Relaxed structures: CuAlCOCl4

A uniaxial stress strained CuAlCOCl4 along [100]. Positive strain is tensile. The atoms and the rest of the lattice relaxed, so that the only stress is the imposed one.

CuAlCOCl4 (P-1), relaxed in rVV10 (our DFT code):
{"group": "P-1", "cell": {"a": 6.662, "b": 6.96, "c": 8.485, "alpha": 83.17, "beta": 69.98, "gamma": 84.86}, "sites": [["Al", "2i", 0.2168, 0.2507, 0.7569], ["C", "2i", 0.3005, 0.2676, 0.2221], ["Cl", "2i", 0.0735, 0.7417, 0.0191], ["Cl", "2i", 0.1822, 0.0247, 0.6102], ["Cl", "2i", 0.2115, 0.5224, 0.6015], ["Cl", "2i", 0.4981, 0.7979, 0.1819], ["Cu", "2i", 0.0306, 0.236, 0.2247], ["O", "2i", 0.4623, 0.3004, 0.2284]]}

CuAlCOCl4 (P-1), relaxed in LDA (CP2K):
{"group": "P-1", "cell": {"a": 6.515, "b": 6.761, "c": 8.225, "alpha": 82.74, "beta": 69.88, "gamma": 84.75}, "sites": [["Al", "2i", 0.2147, 0.2486, 0.7596], ["C", "2i", 0.2928, 0.2701, 0.22], ["Cl", "2i", 0.0819, 0.7406, 0.0157], ["Cl", "2i", 0.1777, 0.0255, 0.6069], ["Cl", "2i", 0.2162, 0.5265, 0.5991], ["Cl", "2i", 0.499, 0.8052, 0.177], ["Cu", "2i", 0.0196, 0.2421, 0.2277], ["O", "2i", 0.4574, 0.3048, 0.2273]]}

CuAlCOCl4 (P-1), -1% uniaxial strain along [100], relaxed in rVV10 (our DFT code):
{"group": "P-1", "cell": {"a": 6.596, "b": 6.972, "c": 8.506, "alpha": 82.82, "beta": 70.16, "gamma": 84.43}, "sites": [["Al", "2i", 0.2178, 0.2519, 0.7565], ["C", "2i", 0.3027, 0.2659, 0.2222], ["Cl", "2i", 0.0736, 0.7409, 0.0195], ["Cl", "2i", 0.1821, 0.0265, 0.6112], ["Cl", "2i", 0.21, 0.5238, 0.6017], ["Cl", "2i", 0.4936, 0.7981, 0.1827], ["Cu", "2i", 0.0314, 0.2327, 0.2236], ["O", "2i", 0.4644, 0.3013, 0.2295]]}

CuAlCOCl4 (P-1), -1% uniaxial strain along [100], relaxed in LDA (CP2K):
{"group": "P-1", "cell": {"a": 6.443, "b": 6.772, "c": 8.238, "alpha": 83.19, "beta": 70.18, "gamma": 84.65}, "sites": [["Al", "2i", 0.2165, 0.2487, 0.7598], ["C", "2i", 0.2955, 0.2655, 0.2228], ["Cl", "2i", 0.0812, 0.7403, 0.0158], ["Cl", "2i", 0.1811, 0.0228, 0.6081], ["Cl", "2i", 0.2135, 0.5237, 0.5999], ["Cl", "2i", 0.4933, 0.8011, 0.1771], ["Cu", "2i", 0.02, 0.241, 0.2275], ["O", "2i", 0.4611, 0.2985, 0.2328]]}

CuAlCOCl4 (P-1), -0.5% uniaxial strain along [100], relaxed in rVV10 (our DFT code):
{"group": "P-1", "cell": {"a": 6.629, "b": 6.965, "c": 8.495, "alpha": 83.15, "beta": 70.08, "gamma": 84.74}, "sites": [["Al", "2i", 0.2175, 0.251, 0.7568], ["C", "2i", 0.3018, 0.2665, 0.2225], ["Cl", "2i", 0.0733, 0.7415, 0.0192], ["Cl", "2i", 0.1825, 0.0248, 0.6108], ["Cl", "2i", 0.2106, 0.5224, 0.6018], ["Cl", "2i", 0.4956, 0.7973, 0.1824], ["Cu", "2i", 0.0311, 0.235, 0.2243], ["O", "2i", 0.4639, 0.2997, 0.2295]]}

CuAlCOCl4 (P-1), -0.5% uniaxial strain along [100], relaxed in LDA (CP2K):
{"group": "P-1", "cell": {"a": 6.475, "b": 6.768, "c": 8.228, "alpha": 83.41, "beta": 70.07, "gamma": 84.86}, "sites": [["Al", "2i", 0.2162, 0.2482, 0.76], ["C", "2i", 0.2939, 0.2658, 0.223], ["Cl", "2i", 0.0813, 0.7407, 0.0157], ["Cl", "2i", 0.1818, 0.0216, 0.6076], ["Cl", "2i", 0.2142, 0.5228, 0.5998], ["Cl", "2i", 0.4955, 0.8004, 0.1766], ["Cu", "2i", 0.0194, 0.242, 0.2279], ["O", "2i", 0.4593, 0.2972, 0.2328]]}

CuAlCOCl4 (P-1), +0.5% uniaxial strain along [100], relaxed in rVV10 (our DFT code):
{"group": "P-1", "cell": {"a": 6.696, "b": 6.955, "c": 8.481, "alpha": 82.83, "beta": 69.85, "gamma": 84.82}, "sites": [["Al", "2i", 0.2156, 0.2511, 0.7567], ["C", "2i", 0.2992, 0.2697, 0.2206], ["Cl", "2i", 0.0742, 0.7416, 0.0191], ["Cl", "2i", 0.1802, 0.0266, 0.6097], ["Cl", "2i", 0.2127, 0.5244, 0.6011], ["Cl", "2i", 0.4989, 0.1998, 0.8182], ["Cu", "2i", 0.0304, 0.2361, 0.2246], ["O", "2i", 0.4601, 0.3038, 0.226]]}

CuAlCOCl4 (P-1), +0.5% uniaxial strain along [100], relaxed in LDA (CP2K):
{"group": "P-1", "cell": {"a": 6.541, "b": 6.759, "c": 8.227, "alpha": 82.31, "beta": 69.65, "gamma": 84.64}, "sites": [["Al", "2i", 0.2135, 0.2486, 0.7595], ["C", "2i", 0.2905, 0.2739, 0.2182], ["Cl", "2i", 0.0833, 0.7405, 0.0156], ["Cl", "2i", 0.1751, 0.0282, 0.6063], ["Cl", "2i", 0.2183, 0.5285, 0.5989], ["Cl", "2i", 0.4981, 0.1903, 0.8231], ["Cu", "2i", 0.0187, 0.242, 0.2271], ["O", "2i", 0.4535, 0.3123, 0.2248]]}

CuAlCOCl4 (P-1), +1% uniaxial strain along [100], relaxed in rVV10 (our DFT code):
{"group": "P-1", "cell": {"a": 6.73, "b": 6.95, "c": 8.474, "alpha": 82.89, "beta": 69.7, "gamma": 84.95}, "sites": [["Al", "2i", 0.2151, 0.2507, 0.7567], ["C", "2i", 0.2979, 0.2708, 0.2202], ["Cl", "2i", 0.0742, 0.7418, 0.0188], ["Cl", "2i", 0.1798, 0.0265, 0.6092], ["Cl", "2i", 0.2136, 0.5244, 0.6009], ["Cl", "2i", 0.4967, 0.1991, 0.8182], ["Cu", "2i", 0.0301, 0.2371, 0.225], ["O", "2i", 0.4586, 0.3046, 0.2249]]}

CuAlCOCl4 (P-1), +1% uniaxial strain along [100], relaxed in LDA (CP2K):
{"group": "P-1", "cell": {"a": 6.573, "b": 6.753, "c": 8.218, "alpha": 82.74, "beta": 69.59, "gamma": 85.17}, "sites": [["Al", "2i", 0.2134, 0.2482, 0.7598], ["C", "2i", 0.29, 0.2736, 0.2191], ["Cl", "2i", 0.0825, 0.7413, 0.0151], ["Cl", "2i", 0.1757, 0.0264, 0.606], ["Cl", "2i", 0.2187, 0.5271, 0.5992], ["Cl", "2i", 0.4962, 0.193, 0.8235], ["Cu", "2i", 0.0187, 0.2444, 0.2278], ["O", "2i", 0.454, 0.3072, 0.2258]]}

CuAlCOCl4 (P-1), +1% uniaxial strain along [100], other dimensions held, relaxed in rVV10 (our DFT code):
{"group": "P-1", "cell": {"a": 6.73, "b": 6.961, "c": 8.495, "alpha": 83.15, "beta": 69.79, "gamma": 84.82}, "sites": [["Al", "2i", 0.2152, 0.2501, 0.7574], ["C", "2i", 0.2978, 0.2691, 0.2212], ["Cl", "2i", 0.0736, 0.7417, 0.0187], ["Cl", "2i", 0.1804, 0.0249, 0.6104], ["Cl", "2i", 0.2126, 0.5224, 0.6021], ["Cl", "2i", 0.4972, 0.2003, 0.8185], ["Cu", "2i", 0.0301, 0.2368, 0.2249], ["O", "2i", 0.4583, 0.3021, 0.2266]]}

CuAlCOCl4 (P-1), +1% uniaxial strain along [100], other dimensions held, relaxed in LDA (CP2K):
{"group": "P-1", "cell": {"a": 6.574, "b": 6.763, "c": 8.23, "alpha": 83.46, "beta": 69.77, "gamma": 84.99}, "sites": [["Al", "2i", 0.2137, 0.2468, 0.7605], ["C", "2i", 0.29, 0.2707, 0.2208], ["Cl", "2i", 0.0814, 0.7412, 0.0151], ["Cl", "2i", 0.1782, 0.022, 0.6069], ["Cl", "2i", 0.2166, 0.5227, 0.6005], ["Cl", "2i", 0.4971, 0.1952, 0.8238], ["Cu", "2i", 0.019, 0.2436, 0.2281], ["O", "2i", 0.4538, 0.3041, 0.2278]]}
